Mo2O2Br7Cl (P1)

This crystal was built from MoOCl4 (I4) by replacing 87.5% of the Cl by Br in an ordered pattern.

We optimised the atoms and lattice with plane-wave r2SCAN+D3(BJ). For comparison we relaxed it with the hybrid HSE06+D3(BJ) and rVV10.

Computing times, on virtual CPUs of a shared AMD EPYC server
Method | k-points | One run
r2SCAN+D3(BJ) | 4×4×3 | 98 s on 1 CPU
rVV10 | 4×4×3 | 47 s on 1 CPU
r2SCAN+rVV10 | 4×4×3 | 51 s on 1 CPU
HSE06+D3(BJ) | 3×3×2 | 1.8 min on 1 CPU
One run is the wall time to compute the 12-atom cell from scratch, at fixed geometry with those k-points, plus any analysis of its bands, orbitals and charges, which differs between methods. Semilocal runs correct the energies, forces and stresses of HSE06+D3(BJ) for a coarse k-mesh, and a single run's time leaves them out.

The formation energy's elemental references include the Br2 molecule. HSE06+D3(BJ): In tests on layered crystals, this functional made a layer's own lattice about 1% too small, and put the layers about 3% too close. The HSE06+D3(BJ) k-mesh is coarse, which can put its gap about 0.05 eV off.

The crystal is triclinic (P1). Its primitive cell in fractional coordinates:
a, b, c = 6.593, 6.55, 7.917 Å; α, β, γ = 107.35°, 72.39°, 95.97°
O 0.0002 0.998 0.2875
O 0.0007 0.9979 0.7871
Br 0.6627 0.8036 0.0825
Br 0.6608 0.8056 0.5851
Br 0.8141 0.3349 0.1764
Br 0.8138 0.3362 0.6777
Br 0.3399 0.1918 0.008
Br 0.3389 0.1931 0.5101
Br 0.1889 0.6615 0.4166
Cl 0.1783 0.6819 0.923
Mo 0.0014 0.9974 0.0016
Mo 0.0003 0.9981 0.5022

Property | Method and value
Band gap (eV) | r2SCAN+D3(BJ) gives 0.81, HSE06+D3(BJ) gives 1.34, rVV10 gives 0.55
Formation energy (eV/atom) | r2SCAN+D3(BJ) gives −1.130, HSE06+D3(BJ) gives −0.986, rVV10 gives −1.151
Volume per atom (Å³) | r2SCAN+D3(BJ) gives 25.92, HSE06+D3(BJ) gives 25.15, rVV10 gives 25.61
Bulk modulus (GPa) | HSE06+D3(BJ) gives 15, rVV10 gives 20

In r2SCAN+D3(BJ) the gap is nearly direct in this ordered cell; the valence edge is mainly Br p; the conduction edge is mainly Mo d and Br p.

At 0 K, r2SCAN+D3(BJ) finds no imaginary vibration at the zone centre.